Relaxed structures: Y6Ge2SbSe3

In Y6Ge2SbSe3, one Se atom in 12 (site 2 of 2) was replaced by S or I. All runs used one cell of 48 atoms, in which the atoms and the lattice relaxed.

Y6Ge2SbSe3 (P-1), relaxed in r2SCAN:
{"group": "P-1", "cell": {"a": 4.174, "b": 8.371, "c": 9.327, "alpha": 102.75, "beta": 102.91, "gamma": 90.02}, "sites": [["Ge", "2i", 0.333, 0.6653, 0.666], ["Sb", "1a", 0, 0, 0], ["Se", "1c", 0, 0.5, 0], ["Se", "2i", 0.3354, 0.1661, 0.6705], ["Y", "2i", 0.17, 0.1002, 0.3403], ["Y", "2i", 0.171, 0.5754, 0.3418], ["Y", "2i", 0.4942, 0.7406, 0.9882]]}

Y6Ge2SbSe3 (P-1), relaxed in PBEsol:
{"group": "P-1", "cell": {"a": 4.118, "b": 8.245, "c": 9.188, "alpha": 102.64, "beta": 102.91, "gamma": 90.01}, "sites": [["Ge", "2i", 0.3328, 0.6653, 0.6657], ["Sb", "1a", 0, 0, 0], ["Se", "1c", 0, 0.5, 0], ["Se", "2i", 0.3357, 0.1661, 0.6713], ["Y", "2i", 0.1698, 0.5777, 0.3394], ["Y", "2i", 0.1704, 0.0973, 0.341], ["Y", "2i", 0.4952, 0.7395, 0.9903]]}

Y6Ge2SbSe3 (P-1), relaxed in HSE06:
{"group": "P-1", "cell": {"a": 4.168, "b": 8.347, "c": 9.301, "alpha": 102.65, "beta": 102.92, "gamma": 90.02}, "sites": [["Ge", "2i", 0.333, 0.6654, 0.6662], ["Sb", "1a", 0, 0, 0], ["Se", "1c", 0, 0.5, 0], ["Se", "2i", 0.3355, 0.166, 0.6707], ["Y", "2i", 0.1699, 0.0999, 0.3402], ["Y", "2i", 0.1709, 0.5755, 0.3416], ["Y", "2i", 0.4943, 0.7407, 0.9886]]}

S substituting for Se (site 2 of 2) in Y6Ge2SbSe3 (P-1), 1 in 12, relaxed in r2SCAN:
48
Lattice="-9.0742 6.2543 0.0069 -7.1948 -2.0861 -8.1341 -1.8832 -8.3432 8.143" pbc="T T T"
Se -10.493 0.001 -6.778
Y -7.572 -0.005 -6.023
Y -16.646 2.084 -6.016
Ge -13.86 2.084 -5.406
Y -11.096 -2.087 -4.671
Y -11.083 2.105 -4.698
Se -8.134 -2.088 -4.063
Y -5.171 -2.085 -3.452
Y -14.247 -0.002 -3.442
Ge -11.484 -4.174 -2.708
Ge -11.477 -0.004 -2.713
Ge -11.47 4.169 -2.719
Y -8.699 -4.173 -2.103
Y -8.695 -0.001 -2.107
Se -5.775 -4.172 -1.348
Se -14.848 -2.089 -1.337
Se -5.767 -0.003 -1.347
Y -11.984 -6.235 -0.776
Y -11.984 -2.111 -0.777
Y -2.886 0.002 -0.812
Y -11.974 2.082 -0.808
Sb -9.08 -6.259 0.009
Sb -18.125 -4.175 0.019
Sb -9.08 -2.087 0.009
Sb -9.072 2.084 0.006
Y -6.179 -6.256 0.82
Y -15.196 -4.175 0.839
Y -6.178 -2.089 0.82
Y -6.17 2.082 0.819
S -12.398 -4.173 1.365
Se -3.302 -2.086 1.356
Se -12.381 -0.005 1.363
Y -9.52 -4.174 2.105
Y -9.46 0 2.12
Ge -6.67 -8.344 2.729
Ge -6.702 -4.173 2.725
Ge -6.675 -0.002 2.73
Y -12.968 -2.11 3.444
Y -3.918 -4.173 3.461
Se -10.019 -6.259 4.075
Se -0.946 -4.17 4.071
Se -10.022 -2.088 4.074
Y -7.057 -6.257 4.691
Y -7.064 -2.089 4.69
Ge -4.285 -6.256 5.422
Y -1.505 -6.258 6.029
Y -10.571 -4.173 6.037
Se -7.651 -4.173 6.798

S substituting for Se (site 2 of 2) in Y6Ge2SbSe3 (P-1), 1 in 12, relaxed in PBEsol:
48
Lattice="-8.9372 6.1671 -0.0007 -7.0943 -2.0592 -8.0208 -1.849 -8.2281 8.0206" pbc="T T T"
Se -10.334 -0.002 -6.687
Y -7.485 -0.006 -5.932
Y -16.423 2.051 -5.933
Ge -13.654 2.052 -5.338
Y -10.895 2.076 -4.658
Y -10.908 -2.061 -4.63
Se -8.015 -2.061 -4.01
Y -5.122 -2.058 -3.388
Y -14.063 -0.005 -3.386
Ge -11.318 -4.118 -2.68
Ge -11.31 -0.007 -2.683
Ge -11.303 4.11 -2.689
Y -8.551 -4.117 -2.088
Y -8.544 -0.002 -2.092
Se -5.697 -4.115 -1.334
Se -14.634 -2.063 -1.331
Se -5.687 -0.003 -1.333
Y -2.852 0.001 -0.779
Y -11.806 2.051 -0.783
Y -11.817 -6.148 -0.749
Y -11.816 -2.088 -0.749
Sb -8.943 -6.176 0
Sb -17.85 -4.121 0.003
Sb -8.942 -2.058 0
Sb -8.936 2.054 -0.002
Y -6.074 -6.171 0.778
Y -14.954 -4.12 0.791
Y -6.073 -2.06 0.778
Y -6.065 2.053 0.778
S -12.202 -4.118 1.335
Se -3.244 -2.058 1.333
Se -12.186 -0.005 1.333
Y -9.405 -4.117 2.07
Y -9.338 -0.001 2.089
Ge -6.566 -8.23 2.683
Ge -6.601 -4.116 2.677
Ge -6.57 -0.003 2.685
Y -3.834 -4.116 3.387
Y -12.744 -2.085 3.362
Se -9.865 -6.174 4.006
Se -0.931 -4.112 4.009
Se -9.867 -2.061 4.006
Y -6.974 -6.171 4.632
Y -6.98 -2.061 4.632
Ge -4.22 -6.17 5.338
Y -1.456 -6.172 5.929
Y -10.387 -4.116 5.929
Se -7.538 -4.117 6.69

S substituting for Se (site 2 of 2) in Y6Ge2SbSe3 (P-1), 1 in 12, relaxed in HSE06:
48
Lattice="-9.0472 6.2442 -0.0011 -7.1804 -2.0827 -8.1194 -1.8709 -8.3302 8.1208" pbc="T T T"
Se -10.464 0.001 -6.771
Y -7.558 -0.005 -6.016
Y -16.605 2.08 -6.017
Ge -13.825 2.08 -5.405
Y -11.064 -2.084 -4.669
Y -11.052 2.101 -4.695
Se -8.113 -2.085 -4.059
Y -5.161 -2.082 -3.446
Y -14.21 -0.002 -3.444
Ge -11.452 -4.167 -2.71
Ge -11.444 -0.005 -2.715
Ge -11.438 4.162 -2.721
Y -8.672 -4.166 -2.104
Y -8.668 -0.001 -2.107
Se -5.762 -4.165 -1.348
Se -14.807 -2.086 -1.345
Se -5.754 -0.003 -1.348
Y -11.948 -6.225 -0.783
Y -11.948 -2.108 -0.783
Y -2.876 0.002 -0.81
Y -11.938 2.078 -0.814
Sb -9.053 -6.25 0.001
Sb -18.07 -4.169 0.003
Sb -9.052 -2.083 0.001
Sb -9.045 2.08 -0.002
Y -6.16 -6.246 0.811
Y -15.15 -4.169 0.823
Y -6.159 -2.085 0.811
Y -6.152 2.078 0.809
S -12.357 -4.167 1.349
Se -3.289 -2.083 1.349
Se -12.34 -0.005 1.348
Y -9.495 -4.167 2.089
Y -9.433 0 2.105
Ge -6.649 -8.331 2.716
Ge -6.683 -4.166 2.712
Ge -6.654 -0.002 2.717
Y -3.902 -4.167 3.448
Y -12.924 -2.107 3.424
Se -9.986 -6.25 4.056
Se -0.94 -4.163 4.059
Se -9.989 -2.086 4.055
Y -7.035 -6.247 4.674
Y -7.041 -2.086 4.673
Ge -4.267 -6.247 5.406
Y -1.492 -6.248 6.013
Y -10.532 -4.167 6.014
Se -7.625 -4.167 6.775

I substituting for Se (site 2 of 2) in Y6Ge2SbSe3 (P-1), 1 in 12, relaxed in r2SCAN:
48
Lattice="-9.1202 6.2764 0.0078 -7.2305 -2.0936 -8.177 -1.8938 -8.3731 8.1869" pbc="T T T"
Se -10.561 0.015 -6.82
Y -7.626 0.008 -6.048
Y -16.751 2.086 -6.042
Ge -13.945 2.096 -5.438
Y -11.151 -2.099 -4.711
Y -11.189 2.014 -4.624
Se -8.182 -2.092 -4.084
Se -17.279 -0.006 -4.069
Y -5.21 -2.095 -3.473
Y -14.336 -0.001 -3.471
Ge -11.527 -4.187 -2.726
Ge -11.534 0.005 -2.735
Ge -11.544 4.182 -2.737
Y -8.733 -4.186 -2.113
Y -8.731 -0.006 -2.106
Y -8.751 4.18 -2.118
Se -5.801 -4.188 -1.351
Se -5.823 -0.002 -1.357
Se -14.922 -2.103 -1.338
Y -12.023 -6.369 -0.912
Y -12.022 -2.005 -0.911
Y -2.956 -0.011 -0.819
Y -12.042 2.1 -0.801
Sb -9.133 -6.268 0.019
Sb -9.133 -2.108 0.019
Sb -0.077 0.002 -0.012
Sb -9.129 2.09 0.01
Y -6.201 -6.289 0.829
Y -15.495 -4.191 0.806
Y -6.201 -2.09 0.828
Y -6.216 2.094 0.828
I -12.409 -4.19 1.365
Se -3.324 -2.093 1.359
Se -12.437 -0.02 1.368
Y -9.498 -0.007 2.135
Y -9.306 -4.188 2.195
Ge -6.714 -8.379 2.742
Ge -6.705 -0.001 2.744
Ge -6.622 -4.189 2.765
Y -3.866 -4.182 3.477
Y -13.076 -2.024 3.566
Se -10.074 -6.275 4.102
Se -10.066 -2.102 4.104
Y -7.093 -6.29 4.719
Y -7.072 -2.086 4.722
Ge -4.301 -6.288 5.443
Y -1.497 -6.274 6.069
Se -7.695 -4.181 6.837

I substituting for Se (site 2 of 2) in Y6Ge2SbSe3 (P-1), 1 in 12, relaxed in PBEsol:
48
Lattice="-8.981 6.1924 -0.0061 -7.1337 -2.0672 -8.069 -1.8526 -8.261 8.0632" pbc="T T T"
Se -10.403 0.01 -6.737
Y -7.542 -4.134 -5.968
Y -7.538 0.004 -5.965
Ge -13.736 2.067 -5.381
Y -10.965 -2.071 -4.675
Y -10.999 1.989 -4.594
Se -8.064 -2.065 -4.038
Se -17.018 -0.006 -4.037
Se -8.062 2.066 -4.037
Y -5.161 -2.068 -3.414
Y -14.143 0 -3.425
Ge -11.36 -4.133 -2.705
Ge -11.366 0.004 -2.714
Ge -11.374 4.125 -2.716
Y -8.584 -4.131 -2.106
Y -8.588 -0.008 -2.099
Se -5.723 -4.132 -1.34
Se -14.707 -2.072 -1.344
Se -5.747 -0.005 -1.346
Y -11.856 -6.284 -0.894
Y -11.856 -1.982 -0.893
Y -2.926 -0.01 -0.793
Y -11.87 2.068 -0.788
Sb -8.997 -6.183 0.005
Sb -8.997 -2.083 0.005
Sb -0.077 0.003 -0.014
Sb -8.99 2.061 -0.004
Y -15.238 -4.135 0.745
Y -6.097 -6.202 0.786
Y -6.097 -2.066 0.787
Y -6.109 2.065 0.783
I -12.206 -4.135 1.324
Se -3.264 -2.065 1.334
Se -12.239 -0.018 1.328
Y -9.37 -0.007 2.098
Y -9.18 -4.133 2.16
Ge -6.604 -8.269 2.69
Ge -6.51 -4.134 2.719
Ge -6.596 -0.001 2.695
Y -3.773 -4.128 3.406
Y -12.845 -2 3.472
Se -9.909 -2.072 4.028
Y -7.001 -6.209 4.656
Y -6.985 -2.058 4.66
Ge -4.231 -6.204 5.355
Y -1.449 -6.187 5.968
Y -10.452 -4.138 5.955
Se -7.576 -4.127 6.723

I substituting for Se (site 2 of 2) in Y6Ge2SbSe3 (P-1), 1 in 12, relaxed in HSE06:
48
Lattice="-9.0919 6.2662 -0.0014 -7.2161 -2.0899 -8.1615 -1.88 -8.36 8.163" pbc="T T T"
Se -10.532 0.016 -6.813
Y -7.611 0.007 -6.04
Y -16.709 2.084 -6.043
Ge -13.907 2.093 -5.438
Y -11.119 -2.096 -4.71
Y -11.157 2.012 -4.625
Se -8.16 -2.088 -4.08
Se -17.227 -0.006 -4.074
Y -5.2 -2.092 -3.468
Y -14.298 0 -3.475
Ge -11.493 -4.181 -2.727
Ge -11.5 0.005 -2.738
Ge -11.509 4.175 -2.741
Y -8.705 -4.179 -2.115
Y -8.704 -0.006 -2.108
Y -8.722 4.173 -2.12
Se -5.787 -4.182 -1.351
Se -5.811 -0.003 -1.358
Se -14.879 -2.1 -1.347
Y -11.987 -6.358 -0.917
Y -11.986 -2.003 -0.917
Y -2.95 -0.011 -0.818
Y -12.005 2.096 -0.809
Sb -9.107 -6.257 0.012
Sb -9.107 -2.106 0.012
Sb -0.08 0.002 -0.013
Sb -9.101 2.086 0.001
Y -6.182 -6.278 0.818
Y -15.448 -4.185 0.785
Y -6.182 -2.088 0.818
Y -6.196 2.09 0.816
I -12.365 -4.183 1.349
Se -3.31 -2.089 1.351
Se -12.395 -0.021 1.351
Y -9.469 -0.007 2.119
Y -9.274 -4.181 2.181
Ge -6.69 -8.366 2.727
Ge -6.682 -0.001 2.73
Ge -6.595 -4.183 2.752
Y -3.842 -4.176 3.464
Y -13.028 -2.022 3.541
Se -10.039 -6.265 4.081
Se -10.032 -2.099 4.082
Y -7.068 -6.28 4.701
Y -7.049 -2.083 4.704
Ge -4.281 -6.278 5.425
Y -1.484 -6.263 6.052
Se -7.667 -4.175 6.812
